Relaxed structures: InY2AlN4

The Y and In atoms of InY2AlN4 were arranged in different patterns on the sites that they share. All patterns used one cell of 16 atoms with 6 of these sites, and the atoms and the lattice relaxed.

InY2AlN4 (P3m1), P3m1 order with 40% unlike pairs, relaxed in PBEsol (Quantum ESPRESSO):
{"group": "P3m1", "cell": {"a": 3.596, "c": 10.972}, "sites": [["Al", "1a", 0, 0, 0.4962], ["In", "1a", 0, 0, 0.002], ["N", "1a", 0, 0, 0.3279], ["N", "1a", 0, 0, 0.8048], ["N", "1b", "1/3", "2/3", 0.0602], ["N", "1b", "1/3", "2/3", 0.5343], ["Y", "1b", "1/3", "2/3", 0.2704], ["Y", "1b", "1/3", "2/3", 0.7443]]}

InY2AlN4 (P3m1), P3m1 order with 30% unlike pairs, relaxed in PBEsol (Quantum ESPRESSO):
{"group": "P3m1", "cell": {"a": 3.574, "c": 22.221}, "sites": [["Al", "1b", "1/3", "2/3", 0.2539], ["Al", "1b", "1/3", "2/3", 0.7534], ["In", "1b", "1/3", "2/3", 0.5002], ["In", "1c", "2/3", "1/3", 0.865], ["N", "1b", "1/3", "2/3", 0.0965], ["N", "1b", "1/3", "2/3", 0.3368], ["N", "1b", "1/3", "2/3", 0.5973], ["N", "1b", "1/3", "2/3", 0.8378], ["N", "1c", "2/3", "1/3", 0.2342], ["N", "1c", "2/3", "1/3", 0.4701], ["N", "1c", "2/3", "1/3", 0.7324], ["N", "1c", "2/3", "1/3", 0.9624], ["Y", "1b", "1/3", "2/3", 0.9937], ["Y", "1c", "2/3", "1/3", 0.1307], ["Y", "1c", "2/3", "1/3", 0.3668], ["Y", "1c", "2/3", "1/3", 0.6287]]}

InY2AlN4 (P3m1), P3m1 order with 20% unlike pairs, relaxed in PBEsol (Quantum ESPRESSO):
{"group": "P3m1", "cell": {"a": 3.557, "c": 22.408}, "sites": [["Al", "1b", "1/3", "2/3", 0.2576], ["Al", "1b", "1/3", "2/3", 0.7477], ["In", "1c", "2/3", "1/3", 0.3693], ["In", "1c", "2/3", "1/3", 0.6313], ["N", "1b", "1/3", "2/3", 0.0988], ["N", "1b", "1/3", "2/3", 0.3412], ["N", "1b", "1/3", "2/3", 0.6006], ["N", "1b", "1/3", "2/3", 0.8303], ["N", "1c", "2/3", "1/3", 0.2362], ["N", "1c", "2/3", "1/3", 0.4656], ["N", "1c", "2/3", "1/3", 0.7288], ["N", "1c", "2/3", "1/3", 0.9626], ["Y", "1b", "1/3", "2/3", 0.4986], ["Y", "1b", "1/3", "2/3", 0.9972], ["Y", "1c", "2/3", "1/3", 0.1336], ["Y", "1c", "2/3", "1/3", 0.8609]]}

InY2AlN4 (P3m1), P3m1 order with 10% unlike pairs, relaxed in PBEsol (Quantum ESPRESSO):
{"group": "P3m1", "cell": {"a": 3.568, "c": 22.27}, "sites": [["Al", "1b", "1/3", "2/3", 0.2562], ["Al", "1b", "1/3", "2/3", 0.7466], ["In", "1b", "1/3", "2/3", 0.5029], ["In", "1c", "2/3", "1/3", 0.6293], ["N", "1b", "1/3", "2/3", 0.0986], ["N", "1b", "1/3", "2/3", 0.339], ["N", "1b", "1/3", "2/3", 0.6006], ["N", "1b", "1/3", "2/3", 0.8297], ["N", "1c", "2/3", "1/3", 0.2363], ["N", "1c", "2/3", "1/3", 0.4725], ["N", "1c", "2/3", "1/3", 0.7277], ["N", "1c", "2/3", "1/3", 0.9622], ["Y", "1b", "1/3", "2/3", 0.9963], ["Y", "1c", "2/3", "1/3", 0.133], ["Y", "1c", "2/3", "1/3", 0.3694], ["Y", "1c", "2/3", "1/3", 0.8597]]}
